Relaxed structures: CdZn3S4

Hydrostatic pressure was applied to CdZn3S4. The atoms and the lattice relaxed at each pressure.

CdZn3S4 (R3m), relaxed in PBEsol+U (Quantum ESPRESSO):
{"group": "R3m", "cell": {"a": 3.869, "c": 38.343}, "sites": [["Cd", "3a", 0, 0, 0.5819], ["S", "3a", 0, 0, 0.1028], ["S", "3a", 0, 0, 0.3558], ["S", "3a", 0, 0, 0.5166], ["S", "3a", 0, 0, 0.9427], ["Zn", "3a", 0, 0, 0.0032], ["Zn", "3a", 0, 0, 0.1636], ["Zn", "3a", 0, 0, 0.4166]]}

CdZn3S4 (R3m), relaxed in OFR2 (VASP):
{"group": "R3m", "cell": {"a": 3.856, "c": 38.373}, "sites": [["Cd", "3a", 0, 0, 0.5817], ["S", "3a", 0, 0, 0.1028], ["S", "3a", 0, 0, 0.356], ["S", "3a", 0, 0, 0.5162], ["S", "3a", 0, 0, 0.9432], ["Zn", "3a", 0, 0, 0.0033], ["Zn", "3a", 0, 0, 0.1634], ["Zn", "3a", 0, 0, 0.4166]]}

CdZn3S4 (R3m), at 1.5 GPa, relaxed in r2SCAN (our DFT code):
{"group": "R3m", "cell": {"a": 3.852, "c": 38.336}, "sites": [["Cd", "3a", 0, 0, 0.5817], ["S", "3a", 0, 0, 0.1028], ["S", "3a", 0, 0, 0.356], ["S", "3a", 0, 0, 0.5163], ["S", "3a", 0, 0, 0.9432], ["Zn", "3a", 0, 0, 0.0034], ["Zn", "3a", 0, 0, 0.1633], ["Zn", "3a", 0, 0, 0.4165]]}

CdZn3S4 (R3m), at 1.5 GPa, relaxed in PBEsol (our DFT code):
{"group": "R3m", "cell": {"a": 3.827, "c": 38.05}, "sites": [["Cd", "3a", 0, 0, 0.5817], ["S", "3a", 0, 0, 0.1028], ["S", "3a", 0, 0, 0.3559], ["S", "3a", 0, 0, 0.5164], ["S", "3a", 0, 0, 0.9431], ["Zn", "3a", 0, 0, 0.0033], ["Zn", "3a", 0, 0, 0.1635], ["Zn", "3a", 0, 0, 0.4166]]}

CdZn3S4 (R3m), at 1.5 GPa, relaxed in OFR2 (VASP):
{"group": "R3m", "cell": {"a": 3.829, "c": 38.164}, "sites": [["Cd", "3a", 0, 0, 0.4185], ["S", "3a", 0, 0, 0.0567], ["S", "3a", 0, 0, 0.4838], ["S", "3a", 0, 0, 0.644], ["S", "3a", 0, 0, 0.8972], ["Zn", "3a", 0, 0, 0.5834], ["Zn", "3a", 0, 0, 0.8366], ["Zn", "3a", 0, 0, 0.9966]]}

CdZn3S4 (R3m), at 1.5 GPa, relaxed in HSE06 (our DFT code):
{"group": "R3m", "cell": {"a": 3.878, "c": 38.42}, "sites": [["Cd", "3a", 0, 0, 0.582], ["S", "3a", 0, 0, 0.1028], ["S", "3a", 0, 0, 0.3558], ["S", "3a", 0, 0, 0.5166], ["S", "3a", 0, 0, 0.9427], ["Zn", "3a", 0, 0, 0.0032], ["Zn", "3a", 0, 0, 0.1636], ["Zn", "3a", 0, 0, 0.4166]]}

CdZn3S4 (R3m), at 3 GPa, relaxed in r2SCAN (our DFT code):
{"group": "R3m", "cell": {"a": 3.826, "c": 38.145}, "sites": [["Cd", "3a", 0, 0, 0.4184], ["S", "3a", 0, 0, 0.0567], ["S", "3a", 0, 0, 0.4837], ["S", "3a", 0, 0, 0.644], ["S", "3a", 0, 0, 0.8972], ["Zn", "3a", 0, 0, 0.5835], ["Zn", "3a", 0, 0, 0.8367], ["Zn", "3a", 0, 0, 0.9966]]}

CdZn3S4 (R3m), at 3 GPa, relaxed in PBEsol (our DFT code):
{"group": "R3m", "cell": {"a": 3.801, "c": 37.863}, "sites": [["Cd", "3a", 0, 0, 0.5815], ["S", "3a", 0, 0, 0.1028], ["S", "3a", 0, 0, 0.356], ["S", "3a", 0, 0, 0.5163], ["S", "3a", 0, 0, 0.9432], ["Zn", "3a", 0, 0, 0.0034], ["Zn", "3a", 0, 0, 0.1634], ["Zn", "3a", 0, 0, 0.4166]]}

CdZn3S4 (R3m), at 3 GPa, relaxed in OFR2 (VASP):
{"group": "R3m", "cell": {"a": 3.804, "c": 37.977}, "sites": [["Cd", "3a", 0, 0, 0.5814], ["S", "3a", 0, 0, 0.1028], ["S", "3a", 0, 0, 0.3561], ["S", "3a", 0, 0, 0.5161], ["S", "3a", 0, 0, 0.9434], ["Zn", "3a", 0, 0, 0.0035], ["Zn", "3a", 0, 0, 0.1634], ["Zn", "3a", 0, 0, 0.4166]]}

CdZn3S4 (R3m), at 6 GPa, relaxed in r2SCAN (our DFT code):
{"group": "R3m", "cell": {"a": 3.78, "c": 37.814}, "sites": [["Cd", "3a", 0, 0, 0.4187], ["S", "3a", 0, 0, 0.0565], ["S", "3a", 0, 0, 0.4838], ["S", "3a", 0, 0, 0.6439], ["S", "3a", 0, 0, 0.8972], ["Zn", "3a", 0, 0, 0.5835], ["Zn", "3a", 0, 0, 0.8368], ["Zn", "3a", 0, 0, 0.9965]]}

CdZn3S4 (R3m), at 6 GPa, relaxed in PBEsol (our DFT code):
{"group": "R3m", "cell": {"a": 3.756, "c": 37.538}, "sites": [["Cd", "3a", 0, 0, 0.4187], ["S", "3a", 0, 0, 0.0566], ["S", "3a", 0, 0, 0.4837], ["S", "3a", 0, 0, 0.6439], ["S", "3a", 0, 0, 0.8972], ["Zn", "3a", 0, 0, 0.5834], ["Zn", "3a", 0, 0, 0.8366], ["Zn", "3a", 0, 0, 0.9965]]}

CdZn3S4 (R3m), at 6 GPa, relaxed in PBEsol+U (Quantum ESPRESSO):
{"group": "R3m", "cell": {"a": 3.77, "c": 37.608}, "sites": [["Cd", "3a", 0, 0, 0.5813], ["S", "3a", 0, 0, 0.1028], ["S", "3a", 0, 0, 0.356], ["S", "3a", 0, 0, 0.5165], ["S", "3a", 0, 0, 0.9431], ["Zn", "3a", 0, 0, 0.0034], ["Zn", "3a", 0, 0, 0.1635], ["Zn", "3a", 0, 0, 0.4166]]}

CdZn3S4 (R3m), at 6 GPa, relaxed in OFR2 (VASP):
{"group": "R3m", "cell": {"a": 3.76, "c": 37.66}, "sites": [["Cd", "3a", 0, 0, 0.5811], ["S", "3a", 0, 0, 0.1029], ["S", "3a", 0, 0, 0.3562], ["S", "3a", 0, 0, 0.5161], ["S", "3a", 0, 0, 0.9436], ["Zn", "3a", 0, 0, 0.0036], ["Zn", "3a", 0, 0, 0.1633], ["Zn", "3a", 0, 0, 0.4165]]}

CdZn3S4 (R3m), at 6 GPa, relaxed in HSE06 (our DFT code):
{"group": "R3m", "cell": {"a": 3.804, "c": 37.859}, "sites": [["Cd", "3a", 0, 0, 0.5816], ["S", "3a", 0, 0, 0.1028], ["S", "3a", 0, 0, 0.3559], ["S", "3a", 0, 0, 0.5165], ["S", "3a", 0, 0, 0.943], ["Zn", "3a", 0, 0, 0.0034], ["Zn", "3a", 0, 0, 0.1635], ["Zn", "3a", 0, 0, 0.4166]]}
